Relaxed structures: Cd4Zn2S3Se3

In Cd4Zn2S3Se3, every Zn atom was replaced by Mg, Mn, Hg or Pb. Each began in the structure of Cd4Zn2S3Se3, and the atoms and the lattice relaxed within its symmetry.

Cd4Mg2S3Se3 (P3m1), relaxed in r2SCAN (VASP):
{"group": "P3m1", "cell": {"a": 4.208, "c": 20.539}, "sites": [["Cd", "1b", "1/3", "2/3", 0.3329], ["Cd", "1b", "1/3", "2/3", 0.6613], ["Cd", "1c", "2/3", "1/3", 0.1693], ["Cd", "1c", "2/3", "1/3", 0.8395], ["Mg", "1b", "1/3", "2/3", 0.9953], ["Mg", "1c", "2/3", "1/3", 0.5025], ["S", "1c", "2/3", "1/3", 0.2934], ["S", "1c", "2/3", "1/3", 0.6218], ["S", "1c", "2/3", "1/3", 0.9637], ["Se", "1b", "1/3", "2/3", 0.1208], ["Se", "1b", "1/3", "2/3", 0.4626], ["Se", "1b", "1/3", "2/3", 0.791]]}

Cd4Mg2S3Se3 (P3m1), relaxed in PBEsol (GPAW):
{"group": "P3m1", "cell": {"a": 4.177, "c": 20.344}, "sites": [["Cd", "1b", "1/3", "2/3", 0.332], ["Cd", "1b", "1/3", "2/3", 0.6617], ["Cd", "1c", "2/3", "1/3", 0.1696], ["Cd", "1c", "2/3", "1/3", 0.8392], ["Mg", "1b", "1/3", "2/3", 0.9949], ["Mg", "1c", "2/3", "1/3", 0.5028], ["S", "1c", "2/3", "1/3", 0.2934], ["S", "1c", "2/3", "1/3", 0.6233], ["S", "1c", "2/3", "1/3", 0.9629], ["Se", "1b", "1/3", "2/3", 0.1217], ["Se", "1b", "1/3", "2/3", 0.4615], ["Se", "1b", "1/3", "2/3", 0.7912]]}

Cd4Mn2S3Se3 (P3m1), spin-polarized, relaxed in PBEsol (GPAW):
{"group": "P3m1", "cell": {"a": 4.146, "c": 20.214}, "sites": [["Cd", "1b", "1/3", "2/3", 0.333], ["Cd", "1b", "1/3", "2/3", 0.6616], ["Cd", "1c", "2/3", "1/3", 0.1684], ["Cd", "1c", "2/3", "1/3", 0.8414], ["Mn", "1b", "1/3", "2/3", 0.9939], ["Mn", "1c", "2/3", "1/3", 0.5036], ["S", "1c", "2/3", "1/3", 0.2928], ["S", "1c", "2/3", "1/3", 0.6206], ["S", "1c", "2/3", "1/3", 0.9658], ["Se", "1b", "1/3", "2/3", 0.1179], ["Se", "1b", "1/3", "2/3", 0.4636], ["Se", "1b", "1/3", "2/3", 0.7915]]}

Cd4Hg2S3Se3 (P3m1), relaxed in r2SCAN (VASP):
{"group": "P3m1", "cell": {"a": 4.267, "c": 20.886}, "sites": [["Cd", "1b", "1/3", "2/3", 0.3292], ["Cd", "1b", "1/3", "2/3", 0.6636], ["Cd", "1c", "2/3", "1/3", 0.1704], ["Cd", "1c", "2/3", "1/3", 0.8363], ["Hg", "1b", "1/3", "2/3", 0.9971], ["Hg", "1c", "2/3", "1/3", 0.5045], ["S", "1c", "2/3", "1/3", 0.2928], ["S", "1c", "2/3", "1/3", 0.6275], ["S", "1c", "2/3", "1/3", 0.9587], ["Se", "1b", "1/3", "2/3", 0.1256], ["Se", "1b", "1/3", "2/3", 0.457], ["Se", "1b", "1/3", "2/3", 0.7913]]}

Cd4Hg2S3Se3 (P3m1), relaxed in PBEsol (GPAW):
{"group": "P3m1", "cell": {"a": 4.222, "c": 20.69}, "sites": [["Cd", "1b", "1/3", "2/3", 0.3288], ["Cd", "1b", "1/3", "2/3", 0.6638], ["Cd", "1c", "2/3", "1/3", 0.1708], ["Cd", "1c", "2/3", "1/3", 0.8363], ["Hg", "1b", "1/3", "2/3", 0.997], ["Hg", "1c", "2/3", "1/3", 0.5047], ["S", "1c", "2/3", "1/3", 0.2928], ["S", "1c", "2/3", "1/3", 0.6278], ["S", "1c", "2/3", "1/3", 0.9583], ["Se", "1b", "1/3", "2/3", 0.1258], ["Se", "1b", "1/3", "2/3", 0.4565], ["Se", "1b", "1/3", "2/3", 0.7913]]}

Cd4Pb2S3Se3 (P3m1), unstable to distortion according to a learned potential, relaxed in r2SCAN (VASP):
{"group": "P3m1", "cell": {"a": 4.29, "c": 22.775}, "sites": [["Cd", "1b", "1/3", "2/3", 0.3214], ["Cd", "1b", "1/3", "2/3", 0.6727], ["Cd", "1c", "2/3", "1/3", 0.1787], ["Cd", "1c", "2/3", "1/3", 0.8293], ["Pb", "1b", "1/3", "2/3", 0.9993], ["Pb", "1c", "2/3", "1/3", 0.5053], ["S", "1c", "2/3", "1/3", 0.2925], ["S", "1c", "2/3", "1/3", 0.6406], ["S", "1c", "2/3", "1/3", 0.9433], ["Se", "1b", "1/3", "2/3", 0.1384], ["Se", "1b", "1/3", "2/3", 0.4409], ["Se", "1b", "1/3", "2/3", 0.7915]]}

Cd4Pb2S3Se3 (P3m1), unstable to distortion according to a learned potential, relaxed in PBEsol (GPAW):
{"group": "P3m1", "cell": {"a": 4.24, "c": 22.51}, "sites": [["Cd", "1b", "1/3", "2/3", 0.3214], ["Cd", "1b", "1/3", "2/3", 0.6725], ["Cd", "1c", "2/3", "1/3", 0.1789], ["Cd", "1c", "2/3", "1/3", 0.8296], ["Pb", "1b", "1/3", "2/3", 0.9997], ["Pb", "1c", "2/3", "1/3", 0.506], ["S", "1c", "2/3", "1/3", 0.2924], ["S", "1c", "2/3", "1/3", 0.6405], ["S", "1c", "2/3", "1/3", 0.943], ["Se", "1b", "1/3", "2/3", 0.1382], ["Se", "1b", "1/3", "2/3", 0.4406], ["Se", "1b", "1/3", "2/3", 0.7912]]}

Cd4Mn2S3Se3 (P3m1), held on the lattice of Cd4Zn2S3Se3, spin-polarized, relaxed in r2SCAN (VASP):
{"group": "P3m1", "cell": {"a": 4.124, "c": 20.479}, "sites": [["Cd", "1b", "1/3", "2/3", 0.3337], ["Cd", "1b", "1/3", "2/3", 0.6623], ["Cd", "1c", "2/3", "1/3", 0.1694], ["Cd", "1c", "2/3", "1/3", 0.8413], ["Mn", "1b", "1/3", "2/3", 0.9953], ["Mn", "1c", "2/3", "1/3", 0.504], ["S", "1c", "2/3", "1/3", 0.2922], ["S", "1c", "2/3", "1/3", 0.6206], ["S", "1c", "2/3", "1/3", 0.9644], ["Se", "1b", "1/3", "2/3", 0.1182], ["Se", "1b", "1/3", "2/3", 0.4623], ["Se", "1b", "1/3", "2/3", 0.7905]]}

Cd4Mn2S3Se3 (P3m1), held on the lattice of Cd4Zn2S3Se3, spin-polarized, relaxed in PBEsol (GPAW):
{"group": "P3m1", "cell": {"a": 4.082, "c": 20.268}, "sites": [["Cd", "1b", "1/3", "2/3", 0.3336], ["Cd", "1b", "1/3", "2/3", 0.6625], ["Cd", "1c", "2/3", "1/3", 0.1691], ["Cd", "1c", "2/3", "1/3", 0.8424], ["Mn", "1b", "1/3", "2/3", 0.9943], ["Mn", "1c", "2/3", "1/3", 0.5042], ["S", "1c", "2/3", "1/3", 0.292], ["S", "1c", "2/3", "1/3", 0.62], ["S", "1c", "2/3", "1/3", 0.9654], ["Se", "1b", "1/3", "2/3", 0.1168], ["Se", "1b", "1/3", "2/3", 0.4627], ["Se", "1b", "1/3", "2/3", 0.7908]]}
